Relaxed structures: MgZr2N

One point defect at a time was put into MgZr2N: N vacancy; Mg vacancy; O interstitial. The perfect cell has 28 atoms. Its lattice was held, and the atoms relaxed.

A neutral N vacancy in MgZr2N (R3m), 28-atom cell, relaxed in r2SCAN:
{"group": "R3", "cell": {"a": 8.715, "c": 23.2}, "sites": [["Mg", "3a", 0, 0, 0.9995], ["Mg", "9b", 0.0483, 0.2381, 0.666], ["Mg", "9b", 0.1418, 0.7121, 0.0007], ["N", "9b", 0.0449, 0.2341, 0.8341], ["N", "9b", 0.1443, 0.7126, 0.1675], ["Zr", "3a", 0, 0, 0.553], ["Zr", "3a", 0, 0, 0.7806], ["Zr", "9b", 0.0467, 0.2388, 0.4484], ["Zr", "9b", 0.0479, 0.2431, 0.2198], ["Zr", "9b", 0.14, 0.7149, 0.7811], ["Zr", "9b", 0.14, 0.7125, 0.5521]]}

A neutral N vacancy in MgZr2N (R3m), 28-atom cell, relaxed in PBEsol:
{"group": "R3", "cell": {"a": 8.652, "c": 22.994}, "sites": [["Mg", "3a", 0, 0, 0.9997], ["Mg", "9b", 0.048, 0.2378, 0.6662], ["Mg", "9b", 0.1422, 0.7127, 0.0007], ["N", "9b", 0.0454, 0.235, 0.834], ["N", "9b", 0.1437, 0.7129, 0.1673], ["Zr", "3a", 0, 0, 0.5527], ["Zr", "3a", 0, 0, 0.7808], ["Zr", "9b", 0.0467, 0.2388, 0.4486], ["Zr", "9b", 0.0482, 0.2429, 0.2197], ["Zr", "9b", 0.1402, 0.7151, 0.7812], ["Zr", "9b", 0.1403, 0.7127, 0.5519]]}

A neutral N vacancy in MgZr2N (R3m), 28-atom cell, relaxed in r2SCAN+rVV10:
{"group": "R3", "cell": {"a": 8.691, "c": 23.16}, "sites": [["Mg", "3a", 0, 0, 0.9995], ["Mg", "9b", 0.0482, 0.2382, 0.6661], ["Mg", "9b", 0.1418, 0.7122, 0.0007], ["N", "9b", 0.0449, 0.2341, 0.8341], ["N", "9b", 0.1442, 0.7126, 0.1675], ["Zr", "3a", 0, 0, 0.5532], ["Zr", "3a", 0, 0, 0.7804], ["Zr", "9b", 0.0467, 0.2388, 0.4483], ["Zr", "9b", 0.0478, 0.2429, 0.2199], ["Zr", "9b", 0.1401, 0.7149, 0.781], ["Zr", "9b", 0.1401, 0.7126, 0.5522]]}

A neutral Mg vacancy in MgZr2N (R3m), 28-atom cell, relaxed in r2SCAN:
{"group": "R3", "cell": {"a": 8.715, "c": 23.2}, "sites": [["Mg", "9b", 0.0376, 0.2331, 0.6667], ["Mg", "9b", 0.1488, 0.7197, 0.9999], ["N", "3a", 0, 0, 0.1649], ["N", "9b", 0.0492, 0.2394, 0.8343], ["N", "9b", 0.1397, 0.7127, 0.1681], ["Zr", "3a", 0, 0, 0.5532], ["Zr", "3a", 0, 0, 0.7814], ["Zr", "9b", 0.0466, 0.2375, 0.448], ["Zr", "9b", 0.0477, 0.2363, 0.2192], ["Zr", "9b", 0.1409, 0.7151, 0.7808], ["Zr", "9b", 0.144, 0.7157, 0.5531]]}

A neutral Mg vacancy in MgZr2N (R3m), 28-atom cell, relaxed in PBEsol:
{"group": "R3", "cell": {"a": 8.652, "c": 22.994}, "sites": [["Mg", "9b", 0.0411, 0.2365, 0.6668], ["Mg", "9b", 0.1475, 0.7199, 0], ["N", "3a", 0, 0, 0.1654], ["N", "9b", 0.0488, 0.2392, 0.8342], ["N", "9b", 0.1402, 0.7129, 0.1679], ["Zr", "3a", 0, 0, 0.5533], ["Zr", "3a", 0, 0, 0.7815], ["Zr", "9b", 0.0471, 0.2375, 0.4481], ["Zr", "9b", 0.0478, 0.2364, 0.2191], ["Zr", "9b", 0.1415, 0.715, 0.7808], ["Zr", "9b", 0.1433, 0.7153, 0.5529]]}

A neutral Mg vacancy in MgZr2N (R3m), 28-atom cell, relaxed in r2SCAN+rVV10:
{"group": "R3", "cell": {"a": 8.691, "c": 23.16}, "sites": [["Mg", "9b", 0.0378, 0.2334, 0.6667], ["Mg", "9b", 0.1487, 0.7198, 0.9999], ["N", "3a", 0, 0, 0.1649], ["N", "9b", 0.0492, 0.2394, 0.8343], ["N", "9b", 0.1397, 0.7127, 0.1681], ["Zr", "3a", 0, 0, 0.5534], ["Zr", "3a", 0, 0, 0.7812], ["Zr", "9b", 0.0467, 0.2375, 0.4478], ["Zr", "9b", 0.0478, 0.2363, 0.2194], ["Zr", "9b", 0.141, 0.7152, 0.7805], ["Zr", "9b", 0.1441, 0.7156, 0.5534]]}

A neutral O interstitial in MgZr2N (R3m), 28-atom cell, relaxed in r2SCAN:
{"group": "R3", "cell": {"a": 8.715, "c": 23.2}, "sites": [["Mg", "3a", 0, 0, 0.7147], ["Mg", "9b", 0.051, 0.236, 0.3806], ["Mg", "9b", 0.1439, 0.7163, 0.7139], ["N", "3a", 0, 0, 0.8824], ["N", "9b", 0.0461, 0.2366, 0.5486], ["N", "9b", 0.1439, 0.7139, 0.8815], ["O", "3a", 0, 0, 0.1055], ["Zr", "3a", 0, 0, 0.2684], ["Zr", "3a", 0, 0, 0.4955], ["Zr", "9b", 0.0469, 0.2322, 0.1611], ["Zr", "9b", 0.0474, 0.2386, 0.9336], ["Zr", "9b", 0.1438, 0.7151, 0.2675], ["Zr", "9b", 0.1468, 0.7184, 0.4959]]}

A neutral O interstitial in MgZr2N (R3m), 28-atom cell, relaxed in PBEsol:
{"group": "R3", "cell": {"a": 8.652, "c": 22.994}, "sites": [["Mg", "3a", 0, 0, 0.7148], ["Mg", "9b", 0.0503, 0.2365, 0.3808], ["Mg", "9b", 0.1434, 0.716, 0.7138], ["N", "3a", 0, 0, 0.8821], ["N", "9b", 0.0462, 0.2367, 0.5486], ["N", "9b", 0.1433, 0.714, 0.8818], ["O", "3a", 0, 0, 0.1049], ["Zr", "3a", 0, 0, 0.2683], ["Zr", "3a", 0, 0, 0.4957], ["Zr", "9b", 0.0468, 0.2315, 0.1613], ["Zr", "9b", 0.0472, 0.2384, 0.9334], ["Zr", "9b", 0.1439, 0.7152, 0.2674], ["Zr", "9b", 0.1465, 0.7184, 0.496]]}

A neutral O interstitial in MgZr2N (R3m), 28-atom cell, relaxed in r2SCAN+rVV10:
{"group": "R3", "cell": {"a": 8.691, "c": 23.16}, "sites": [["Mg", "3a", 0, 0, 0.4291], ["Mg", "9b", 0.051, 0.2361, 0.0949], ["Mg", "9b", 0.1441, 0.7162, 0.4282], ["N", "3a", 0, 0, 0.5966], ["N", "9b", 0.0461, 0.2366, 0.2629], ["N", "9b", 0.1438, 0.7139, 0.5958], ["O", "3a", 0, 0, 0.8194], ["Zr", "3a", 0, 0, 0.2096], ["Zr", "3a", 0, 0, 0.9828], ["Zr", "9b", 0.047, 0.2325, 0.8752], ["Zr", "9b", 0.0474, 0.2386, 0.6481], ["Zr", "9b", 0.1437, 0.715, 0.982], ["Zr", "9b", 0.1468, 0.7184, 0.21]]}
